Relaxed structures: La2Cu3ZnSn4

Biaxial strain was applied to La2Cu3ZnSn4 in the (001) plane. Positive strain is tensile. The atoms and the rest of the lattice relaxed, so that the only stress is the imposed one.

La2Cu3ZnSn4 (P-4m2), relaxed in PBEsol (VASP):
{"group": "P-4m2", "cell": {"a": 4.467, "c": 10.627}, "sites": [["Cu", "1a", 0, 0, 0], ["Cu", "2g", 0, 0.5, 0.6308], ["La", "2g", 0, 0.5, 0.2438], ["Sn", "1c", 0.5, 0.5, 0.5], ["Sn", "1d", 0, 0, 0.5], ["Sn", "2g", 0, 0.5, 0.8666], ["Zn", "1b", 0.5, 0.5, 0]]}

La2Cu3ZnSn4 (P-4m2), -0.75% biaxial strain in the (001) plane, relaxed in r2SCAN (VASP):
{"group": "P-4m2", "cell": {"a": 4.474, "c": 10.844}, "sites": [["Cu", "1a", 0, 0, 0], ["Cu", "2g", 0, 0.5, 0.6322], ["La", "2g", 0, 0.5, 0.2445], ["Sn", "1c", 0.5, 0.5, 0.5], ["Sn", "1d", 0, 0, 0.5], ["Sn", "2g", 0, 0.5, 0.866], ["Zn", "1b", 0.5, 0.5, 0]]}

La2Cu3ZnSn4 (P-4m2), -0.75% biaxial strain in the (001) plane, relaxed in PBEsol (VASP):
{"group": "P-4m2", "cell": {"a": 4.434, "c": 10.712}, "sites": [["Cu", "1a", 0, 0, 0], ["Cu", "2g", 0, 0.5, 0.6322], ["La", "2g", 0, 0.5, 0.2445], ["Sn", "1c", 0.5, 0.5, 0.5], ["Sn", "1d", 0, 0, 0.5], ["Sn", "2g", 0, 0.5, 0.8661], ["Zn", "1b", 0.5, 0.5, 0]]}

La2Cu3ZnSn4 (P-4m2), +0.75% biaxial strain in the (001) plane, relaxed in r2SCAN (VASP):
{"group": "P-4m2", "cell": {"a": 4.541, "c": 10.682}, "sites": [["Cu", "1a", 0, 0, 0], ["Cu", "2g", 0, 0.5, 0.6295], ["La", "2g", 0, 0.5, 0.2434], ["Sn", "1c", 0.5, 0.5, 0.5], ["Sn", "1d", 0, 0, 0.5], ["Sn", "2g", 0, 0.5, 0.8667], ["Zn", "1b", 0.5, 0.5, 0]]}

La2Cu3ZnSn4 (P-4m2), +0.75% biaxial strain in the (001) plane, relaxed in PBEsol (VASP):
{"group": "P-4m2", "cell": {"a": 4.501, "c": 10.549}, "sites": [["Cu", "1a", 0, 0, 0], ["Cu", "2g", 0, 0.5, 0.6296], ["La", "2g", 0, 0.5, 0.2432], ["Sn", "1c", 0.5, 0.5, 0.5], ["Sn", "1d", 0, 0, 0.5], ["Sn", "2g", 0, 0.5, 0.867], ["Zn", "1b", 0.5, 0.5, 0]]}

La2Cu3ZnSn4 (P-4m2), +1.5% biaxial strain in the (001) plane, relaxed in r2SCAN (VASP):
{"group": "P-4m2", "cell": {"a": 4.575, "c": 10.602}, "sites": [["Cu", "1a", 0, 0, 0], ["Cu", "2g", 0, 0.5, 0.6284], ["La", "2g", 0, 0.5, 0.2427], ["Sn", "1c", 0.5, 0.5, 0.5], ["Sn", "1d", 0, 0, 0.5], ["Sn", "2g", 0, 0.5, 0.8673], ["Zn", "1b", 0.5, 0.5, 0]]}

La2Cu3ZnSn4 (P-4m2), +1.5% biaxial strain in the (001) plane, relaxed in PBEsol (VASP):
{"group": "P-4m2", "cell": {"a": 4.534, "c": 10.465}, "sites": [["Cu", "1a", 0, 0, 0], ["Cu", "2g", 0, 0.5, 0.6283], ["La", "2g", 0, 0.5, 0.2425], ["Sn", "1c", 0.5, 0.5, 0.5], ["Sn", "1d", 0, 0, 0.5], ["Sn", "2g", 0, 0.5, 0.8675], ["Zn", "1b", 0.5, 0.5, 0]]}

La2Cu3ZnSn4 (P-4m2), +1.5% biaxial strain in the (001) plane, other dimensions held, relaxed in r2SCAN (VASP):
{"group": "P-4m2", "cell": {"a": 4.575, "c": 10.759}, "sites": [["Cu", "1a", 0, 0, 0], ["Cu", "2g", 0, 0.5, 0.6294], ["La", "2g", 0, 0.5, 0.243], ["Sn", "1c", 0.5, 0.5, 0.5], ["Sn", "1d", 0, 0, 0.5], ["Sn", "2g", 0, 0.5, 0.8667], ["Zn", "1b", 0.5, 0.5, 0]]}

La2Cu3ZnSn4 (P-4m2), +1.5% biaxial strain in the (001) plane, other dimensions held, relaxed in PBEsol (VASP):
{"group": "P-4m2", "cell": {"a": 4.534, "c": 10.627}, "sites": [["Cu", "1a", 0, 0, 0], ["Cu", "2g", 0, 0.5, 0.6295], ["La", "2g", 0, 0.5, 0.2429], ["Sn", "1c", 0.5, 0.5, 0.5], ["Sn", "1d", 0, 0, 0.5], ["Sn", "2g", 0, 0.5, 0.8669], ["Zn", "1b", 0.5, 0.5, 0]]}
